Relaxed structures: Cu2InGaSe4

Biaxial strain was applied to Cu2InGaSe4 in the (001) plane. Positive strain is tensile. The atoms and the rest of the lattice relaxed, so that the only stress is the imposed one.

Cu2InGaSe4 (I-4), -3% biaxial strain in the (001) plane, relaxed in PBE (GPAW):
{"group": "I-4", "cell": {"a": 5.602, "c": 11.983}, "sites": [["Cu", "2a", 0, 0, 0], ["Cu", "2d", 0, 0.5, 0.75], ["Ga", "2c", 0, 0.5, 0.25], ["In", "2b", 0, 0, 0.5], ["Se", "8g", 0.2301, 0.7628, 0.8696]]}

Cu2InGaSe4 (I-4), -1.5% biaxial strain in the (001) plane, relaxed in PBE (GPAW):
{"group": "I-4", "cell": {"a": 5.689, "c": 11.775}, "sites": [["Cu", "2a", 0, 0, 0], ["Cu", "2d", 0, 0.5, 0.75], ["Ga", "2c", 0, 0.5, 0.25], ["In", "2b", 0, 0, 0.5], ["Se", "8g", 0.231, 0.7629, 0.8696]]}

Cu2InGaSe4 (I-4), +1.5% biaxial strain in the (001) plane, relaxed in PBE (GPAW):
{"group": "I-4", "cell": {"a": 5.862, "c": 11.351}, "sites": [["Cu", "2a", 0, 0, 0], ["Cu", "2d", 0, 0.5, 0.75], ["Ga", "2c", 0, 0.5, 0.25], ["In", "2b", 0, 0, 0.5], ["Se", "8g", 0.2332, 0.7631, 0.8697]]}

Cu2InGaSe4 (I-4), +3% biaxial strain in the (001) plane, relaxed in PBE (GPAW):
{"group": "I-4", "cell": {"a": 5.949, "c": 11.137}, "sites": [["Cu", "2a", 0, 0, 0], ["Cu", "2d", 0, 0.5, 0.75], ["Ga", "2c", 0, 0.5, 0.25], ["In", "2b", 0, 0, 0.5], ["Se", "8g", 0.2343, 0.7632, 0.8697]]}

Cu2InGaSe4 (I-4), +3% biaxial strain in the (001) plane, other dimensions held, relaxed in PBE (GPAW):
{"group": "I-4", "cell": {"a": 5.949, "c": 11.563}, "sites": [["Cu", "2a", 0, 0, 0], ["Cu", "2d", 0, 0.5, 0.75], ["Ga", "2c", 0, 0.5, 0.25], ["In", "2b", 0, 0, 0.5], ["Se", "8g", 0.2347, 0.7631, 0.8698]]}
